Relaxed structures: Ge2STe

Biaxial strain was applied to Ge2STe in the (10-10) plane. Positive strain is tensile. The atoms and the rest of the lattice relaxed, so that the only stress is the imposed one.

Ge2STe (R3m), relaxed in PBE (VASP):
{"group": "R3m", "cell": {"a": 4.031, "c": 20.846}, "sites": [["Ge", "3a", 0, 0, 0.0112], ["Ge", "3a", 0, 0, 0.4952], ["S", "3a", 0, 0, 0.7343], ["Te", "3a", 0, 0, 0.2382]]}

Ge2STe (R3m), +0.5% biaxial strain in the (10-10) plane, relaxed in PBEsol (GPAW):
{"group": "Cm", "cell": {"a": 6.852, "b": 3.99, "c": 6.995, "beta": 109.37}, "sites": [["Ge", "2a", 0.007, 0, 0.0278], ["Ge", "2a", 0.4905, 0, 0.475], ["S", "2a", 0.2399, 0.5, 0.2135], ["Te", "2a", 0.2415, 0, 0.7207]]}

Ge2STe (R3m), +0.5% biaxial strain in the (10-10) plane, relaxed in PBE (CP2K):
{"group": "Cm", "cell": {"a": 6.968, "b": 4.058, "c": 7.465, "beta": 108.47}, "sites": [["Ge", "2a", 0.0041, 0.5, 0.5115], ["Ge", "2a", 0.4892, 0.5, 0.9622], ["S", "2a", 0.2655, 0, 0.7993], ["Te", "2a", 0.2622, 0.5, 0.29]]}

Ge2STe (R3m), +1% biaxial strain in the (10-10) plane, relaxed in PBEsol (GPAW):
{"group": "Cm", "cell": {"a": 6.832, "b": 4.009, "c": 7.033, "beta": 109.43}, "sites": [["Ge", "2a", 0.0063, 0, 0.0284], ["Ge", "2a", 0.4908, 0, 0.4762], ["S", "2a", 0.2402, 0.5, 0.2124], ["Te", "2a", 0.2418, 0, 0.72]]}

Ge2STe (R3m), +1% biaxial strain in the (10-10) plane, relaxed in PBE (CP2K):
{"group": "Cm", "cell": {"a": 6.945, "b": 4.078, "c": 7.507, "beta": 108.58}, "sites": [["Ge", "2a", 0.0097, 0, 0.0383], ["Ge", "2a", 0.496, 0, 0.4892], ["S", "2a", 0.2349, 0.5, 0.2001], ["Te", "2a", 0.2383, 0, 0.7094]]}

Ge2STe (R3m), +1.5% biaxial strain in the (10-10) plane, relaxed in PBEsol (GPAW):
{"group": "Cm", "cell": {"a": 6.808, "b": 4.029, "c": 7.071, "beta": 109.52}, "sites": [["Ge", "2a", 0.0091, 0.5, 0.5227], ["Ge", "2a", 0.4947, 0.5, 0.971], ["S", "2a", 0.2593, 0, 0.7886], ["Te", "2a", 0.2579, 0.5, 0.2807]]}

Ge2STe (R3m), +1.5% biaxial strain in the (10-10) plane, relaxed in PBE (VASP):
{"group": "Cm", "cell": {"a": 6.914, "b": 4.092, "c": 7.452, "beta": 108.86}, "sites": [["Ge", "2a", 0.0074, 0, 0.0351], ["Ge", "2a", 0.4954, 0, 0.4886], ["S", "2a", 0.2362, 0.5, 0.2004], ["Te", "2a", 0.24, 0, 0.7129]]}

Ge2STe (R3m), +1.5% biaxial strain in the (10-10) plane, other dimensions held, relaxed in PBEsol (GPAW):
{"group": "Cm", "cell": {"a": 6.876, "b": 4.029, "c": 7.048, "beta": 108.98}, "sites": [["Ge", "2a", 0.0063, 0.5, 0.5221], ["Ge", "2a", 0.4914, 0.5, 0.9703], ["S", "2a", 0.2631, 0, 0.7894], ["Te", "2a", 0.2602, 0.5, 0.2812]]}

Ge2STe (R3m), +1.5% biaxial strain in the (10-10) plane, other dimensions held, relaxed in PBE (CP2K):
{"group": "Cm", "cell": {"a": 6.993, "b": 4.098, "c": 7.521, "beta": 108.05}, "sites": [["Ge", "2a", 0.0021, 0.5, 0.5095], ["Ge", "2a", 0.4885, 0.5, 0.9605], ["S", "2a", 0.2669, 0, 0.8012], ["Te", "2a", 0.2635, 0.5, 0.2917]]}
